Relaxed structures: Nb2AsP

One point defect at a time was put into strained Nb2AsP: As vacancy; Nb vacancy (next to 2 As and 4 P). The perfect cell has 36 atoms. Its lattice was held, and the atoms relaxed.

Nb2AsP (Imm2), under -0.75% of biaxial strain in the (001) plane ({001} on the underlying tetragonal axes), relaxed in PBEsol (VASP):
{"group": "Imm2", "cell": {"a": 3.329, "b": 3.377, "c": 11.534}, "sites": [["As", "2a", 0, 0, 0.9169], ["Nb", "2a", 0, 0, 0.5046], ["Nb", "2b", 0, 0.5, 0.7456], ["P", "2b", 0, 0.5, 0.1676]]}

A neutral As vacancy in Nb2AsP (Imm2), under -0.75% of biaxial strain in the (001) plane ({001} on the underlying tetragonal axes), 36-atom cell, relaxed in PBEsol (VASP):
{"group": "Imm2", "cell": {"a": 9.988, "b": 10.132, "c": 11.534}, "sites": [["As", "4c", 0.1697, 0.5, 0.2504], ["As", "4d", 0, 0.3304, 0.7506], ["As", "8e", 0.1682, 0.1681, 0.2486], ["Nb", "2a", 0, 0, 0.1628], ["Nb", "2b", 0, 0.5, 0.9204], ["Nb", "4c", 0.1658, 0.5, 0.6624], ["Nb", "4c", 0.1671, 0, 0.4196], ["Nb", "4d", 0, 0.1665, 0.9219], ["Nb", "4d", 0, 0.3346, 0.162], ["Nb", "8e", 0.1647, 0.1635, 0.6622], ["Nb", "8e", 0.1666, 0.3334, 0.4214], ["P", "2b", 0, 0.5, 0.4992], ["P", "4c", 0.1635, 0, 0.9968], ["P", "4d", 0, 0.1642, 0.4992], ["P", "8e", 0.1674, 0.3324, 0.0002]]}

A neutral Nb vacancy (next to 2 As and 4 P) in Nb2AsP (Imm2), under -0.75% of biaxial strain in the (001) plane ({001} on the underlying tetragonal axes), 36-atom cell, relaxed in PBEsol (VASP):
{"group": "Imm2", "cell": {"a": 9.988, "b": 10.132, "c": 11.534}, "sites": [["As", "2b", 0, 0.5, 0.7505], ["As", "4c", 0.1647, 0, 0.247], ["As", "4d", 0, 0.1635, 0.7591], ["As", "8e", 0.1679, 0.3352, 0.2499], ["Nb", "2b", 0, 0.5, 0.1609], ["Nb", "4c", 0.1647, 0.5, 0.4223], ["Nb", "4c", 0.1651, 0, 0.6605], ["Nb", "4d", 0, 0.1713, 0.1584], ["Nb", "4d", 0, 0.3341, 0.9214], ["Nb", "8e", 0.1649, 0.3311, 0.6625], ["Nb", "8e", 0.1666, 0.1667, 0.4205], ["P", "2a", 0, 0, 0.4982], ["P", "4c", 0.1677, 0.5, 0.9991], ["P", "4d", 0, 0.3319, 0.5006], ["P", "8e", 0.1683, 0.1659, 0.9971]]}
